Relaxed structures: Ba5SrO6

In Ba5SrO6, a fraction x of the O atoms was replaced by S. Every composition used one cell of 12 atoms with 6 of these sites, and the atoms and the lattice relaxed.

Ba5SrO6 (C2/m), relaxed in PBEsol:
{"group": "C2/m", "cell": {"a": 6.654, "b": 11.526, "c": 6.643, "beta": 109.48}, "sites": [["Ba", "2a", 0, 0, 0], ["Ba", "4g", 0, 0.3354, 0], ["Ba", "4h", 0, 0.1672, 0.5], ["O", "4i", 0.2391, 0.5, 0.2541], ["O", "8j", 0.2417, 0.3397, 0.7439], ["Sr", "2d", 0, 0.5, 0.5]]}

Ba5SrO6 (C2/m), relaxed in r2SCAN:
{"group": "C2/m", "cell": {"a": 6.717, "b": 11.636, "c": 6.706, "beta": 109.48}, "sites": [["Ba", "2a", 0, 0, 0], ["Ba", "4g", 0, 0.3355, 0], ["Ba", "4h", 0, 0.1672, 0.5], ["O", "4i", 0.2389, 0.5, 0.2548], ["O", "8j", 0.2416, 0.3398, 0.744], ["Sr", "2d", 0, 0.5, 0.5]]}

Ba5SrO6 (C2/m), relaxed in r2SCAN+D3(BJ)-ATM:
{"group": "C2/m", "cell": {"a": 6.697, "b": 11.601, "c": 6.686, "beta": 109.49}, "sites": [["Ba", "2a", 0, 0, 0], ["Ba", "4g", 0, 0.3353, 0], ["Ba", "4h", 0, 0.1672, 0.5], ["O", "4i", 0.2389, 0.5, 0.2549], ["O", "8j", 0.2415, 0.3398, 0.7439], ["Sr", "2d", 0, 0.5, 0.5]]}

Ba5SrSO5 (Cm), relaxed in PBEsol:
{"group": "Cm", "cell": {"a": 6.999, "b": 11.689, "c": 6.864, "beta": 111.18}, "sites": [["Ba", "2a", 0.0112, 0, 0.049], ["Ba", "4b", 0.0243, 0.3275, 0.0159], ["Ba", "4b", 0.452, 0.3135, 0.516], ["O", "2a", 0.2382, 0.5, 0.253], ["O", "4b", 0.2343, 0.3388, 0.7358], ["O", "4b", 0.281, 0.1595, 0.2282], ["S", "2a", 0.2471, 0, 0.7187], ["Sr", "2a", 0.0206, 0.5, 0.4875]]}

Ba5SrSO5 (Cm), relaxed in r2SCAN:
{"group": "Cm", "cell": {"a": 7.053, "b": 11.829, "c": 6.928, "beta": 110.91}, "sites": [["Ba", "2a", 0.009, 0, 0.0463], ["Ba", "4b", 0.0237, 0.327, 0.0148], ["Ba", "4b", 0.4535, 0.3141, 0.5141], ["O", "2a", 0.2379, 0.5, 0.2539], ["O", "4b", 0.2359, 0.3387, 0.737], ["O", "4b", 0.2795, 0.1597, 0.2309], ["S", "2a", 0.2483, 0, 0.7207], ["Sr", "2a", 0.0197, 0.5, 0.4856]]}

Ba5SrSO5 (Cm), relaxed in r2SCAN+D3(BJ)-ATM:
{"group": "Cm", "cell": {"a": 7.023, "b": 11.791, "c": 6.903, "beta": 110.88}, "sites": [["Ba", "2a", 0.0066, 0, 0.0443], ["Ba", "4b", 0.0234, 0.3263, 0.0143], ["Ba", "4b", 0.4538, 0.3145, 0.513], ["O", "2a", 0.2386, 0.5, 0.2547], ["O", "4b", 0.2373, 0.3387, 0.7385], ["O", "4b", 0.2794, 0.1593, 0.2319], ["S", "2a", 0.2488, 0, 0.7216], ["Sr", "2a", 0.0181, 0.5, 0.484]]}

Ba5SrS4O2 (C2/m), unstable to distortion according to a learned potential, relaxed in HSE06:
{"group": "C2/m", "cell": {"a": 7.527, "b": 12.87, "c": 7.524, "beta": 112.16}, "sites": [["Ba", "2a", 0, 0, 0], ["Ba", "4g", 0, 0.3556, 0], ["Ba", "4h", 0, 0.1444, 0.5], ["O", "4i", 0.2475, 0.5, 0.2454], ["S", "8j", 0.2413, 0.3336, 0.7421], ["Sr", "2d", 0, 0.5, 0.5]]}

Ba5SrS4O2 (C2/m), unstable to distortion according to a learned potential, relaxed in PBEsol:
{"group": "C2/m", "cell": {"a": 7.439, "b": 12.737, "c": 7.437, "beta": 112.02}, "sites": [["Ba", "2a", 0, 0, 0], ["Ba", "4g", 0, 0.3553, 0], ["Ba", "4h", 0, 0.1441, 0.5], ["O", "4i", 0.2482, 0.5, 0.2442], ["S", "8j", 0.2412, 0.3328, 0.7416], ["Sr", "2d", 0, 0.5, 0.5]]}

Ba5SrS4O2 (C2/m), unstable to distortion according to a learned potential, relaxed in r2SCAN:
{"group": "C2/m", "cell": {"a": 7.541, "b": 12.896, "c": 7.538, "beta": 112.02}, "sites": [["Ba", "2a", 0, 0, 0], ["Ba", "4g", 0, 0.3555, 0], ["Ba", "4h", 0, 0.1442, 0.5], ["O", "4i", 0.2473, 0.5, 0.2461], ["S", "8j", 0.2412, 0.3335, 0.7419], ["Sr", "2d", 0, 0.5, 0.5]]}

Ba5SrS4O2 (C2/m), unstable to distortion according to a learned potential, relaxed in r2SCAN+D3(BJ)-ATM:
{"group": "C2/m", "cell": {"a": 7.507, "b": 12.848, "c": 7.503, "beta": 111.97}, "sites": [["Ba", "2a", 0, 0, 0], ["Ba", "4g", 0, 0.3555, 0], ["Ba", "4h", 0, 0.1439, 0.5], ["O", "4i", 0.2467, 0.5, 0.2468], ["S", "8j", 0.2413, 0.3331, 0.742], ["Sr", "2d", 0, 0.5, 0.5]]}

Ba5SrS5O (Cm), relaxed in PBEsol:
{"group": "Cm", "cell": {"a": 7.583, "b": 13.004, "c": 7.555, "beta": 110.25}, "sites": [["Ba", "2a", 0.4979, 0.5, 0.9967], ["Ba", "4b", 0.0204, 0.3455, 0.0164], ["Ba", "4b", 0.4857, 0.3426, 0.4894], ["O", "2a", 0.2178, 0.5, 0.2663], ["S", "2a", 0.253, 0, 0.7485], ["S", "4b", 0.2446, 0.333, 0.7445], ["S", "4b", 0.2546, 0.1619, 0.2537], ["Sr", "2a", 0.021, 0.5, 0.4805]]}

Ba5SrS5O (Cm), relaxed in r2SCAN:
{"group": "Cm", "cell": {"a": 7.684, "b": 13.189, "c": 7.657, "beta": 110.22}, "sites": [["Ba", "2a", 0.4972, 0.5, 0.998], ["Ba", "4b", 0.0197, 0.3455, 0.0159], ["Ba", "4b", 0.4856, 0.3426, 0.4899], ["O", "2a", 0.2192, 0.5, 0.2663], ["S", "2a", 0.2532, 0, 0.748], ["S", "4b", 0.2444, 0.334, 0.7444], ["S", "4b", 0.2549, 0.1619, 0.2537], ["Sr", "2a", 0.0213, 0.5, 0.4799]]}

Ba5SrS5O (Cm), relaxed in r2SCAN+D3(BJ)-ATM:
{"group": "Cm", "cell": {"a": 7.645, "b": 13.133, "c": 7.62, "beta": 110.18}, "sites": [["Ba", "2a", 0.4952, 0.5, 0.9996], ["Ba", "4b", 0.019, 0.345, 0.0153], ["Ba", "4b", 0.4844, 0.3435, 0.4885], ["O", "2a", 0.2239, 0.5, 0.2673], ["S", "2a", 0.254, 0, 0.7479], ["S", "4b", 0.2443, 0.3335, 0.7444], ["S", "4b", 0.2554, 0.1617, 0.2539], ["Sr", "2a", 0.0208, 0.5, 0.4812]]}

Ba5SrS6 (C2/m), relaxed in PBEsol:
{"group": "C2/m", "cell": {"a": 7.687, "b": 13.312, "c": 7.683, "beta": 109.49}, "sites": [["Ba", "2a", 0, 0, 0], ["Ba", "4g", 0, 0.333, 0], ["Ba", "4h", 0, 0.1665, 0.5], ["S", "4i", 0.2431, 0.5, 0.2545], ["S", "8j", 0.2443, 0.3375, 0.7454], ["Sr", "2d", 0, 0.5, 0.5]]}

Ba5SrS6 (C2/m), relaxed in r2SCAN:
{"group": "C2/m", "cell": {"a": 7.797, "b": 13.503, "c": 7.792, "beta": 109.49}, "sites": [["Ba", "2a", 0, 0, 0], ["Ba", "4g", 0, 0.3332, 0], ["Ba", "4h", 0, 0.1666, 0.5], ["S", "4i", 0.2429, 0.5, 0.255], ["S", "8j", 0.2442, 0.3376, 0.7453], ["Sr", "2d", 0, 0.5, 0.5]]}

Ba5SrS6 (C2/m), relaxed in r2SCAN+D3(BJ)-ATM:
{"group": "C2/m", "cell": {"a": 7.763, "b": 13.444, "c": 7.759, "beta": 109.49}, "sites": [["Ba", "2a", 0, 0, 0], ["Ba", "4g", 0, 0.333, 0], ["Ba", "4h", 0, 0.1665, 0.5], ["S", "4i", 0.2428, 0.5, 0.2549], ["S", "8j", 0.2441, 0.3377, 0.7452], ["Sr", "2d", 0, 0.5, 0.5]]}
